La3AgAl3Ge2 (P-62m)

The starting structure is a calculated one from the Alexandria database (agm002328342).

How was it computed?
Structure relaxed by r2SCAN in our DFT code. Relaxed separately: the hybrid HSE06 (our DFT code).

Computing times, on virtual CPUs of a shared AMD EPYC server
Method | k-points | One run
r2SCAN (our DFT code) | 5×5×7 | 36 s on 1 CPU
HSE06 (our DFT code) | 5×5×7 | 42 s on 6 CPUs
HISS+SOC (our DFT code) | 5×5×7 | 2.6 min on 16 CPUs
One run is the wall time to compute the 9-atom cell from scratch, at fixed geometry with those k-points, plus any analysis of its bands, orbitals and charges, which differs between methods.

The resistivity is only the part that phonons cause in a perfect, ordered crystal, by the Boltzmann equation with harmonic phonons and no thermal expansion. In tests, half of 74 compounds measured 1.1 to 2 times r2SCAN's value, or 1.2 to 2.1 times PBEsol's, in part from their defects. A quarter measured more, carbides often several times as much, and a few about a third less than was computed. With a mean free path under about 3 nm a real metal's resistivity begins to saturate. That is left out, and may be why PBEsol puts titanium's and vanadium's about 25% high. Vanadium's is 60% high in r2SCAN, which makes its coupling too strong. The mean over directions is the inverse of the mean conductivity, and is near a polycrystal's value. HSE06 tends to make a metal's bands too wide and its moments too large, so a GGA is often nearer to measurement.

What does the calculation predict?
Property | Method and value
Formation energy (eV/atom) | r2SCAN gives −0.640, HSE06 gives −0.669
Volume per atom (Å³) | r2SCAN gives 23.38, HSE06 gives 23.27
Resistivity from phonons at 300 K (mean over directions), in μΩ cm | r2SCAN gives 165

It has no band gap in r2SCAN, and the states at the Fermi level are mainly La d and Al p. It has none in HSE06 or HISS+SOC either. PBEsol in our DFT code disagrees on the resistivity from phonons at 300 K (mean over directions), giving 116 μΩ cm. LDA in the program GPAW has no result, as it didn't converge within the allowed steps.

What is known of its stability?
At 0 K, r2SCAN finds no imaginary vibration in a supercell of 108 atoms.

Where are the atoms?
The crystal is hexagonal (P-62m). Its primitive cell in JSON:
{"lattice_angstrom": [[7.3659, 0.0, 0.0], [-3.683, 6.3791, 0.0], [0.0, 0.0, 4.4779]], "species": ["Al", "Al", "Al", "Ge", "Ge", "Ag", "La", "La", "La"], "fractional": [[0.0, 0.2273, 0.5], [0.2273, 0.0, 0.5], [0.7727, 0.7727, 0.5], [0.6667, 0.3333, 0.5], [0.3333, 0.6667, 0.5], [0.0, 0.0, 0.0], [0.0, 0.5856, 0.0], [0.5856, 0.0, 0.0], [0.4144, 0.4144, 0.0]]}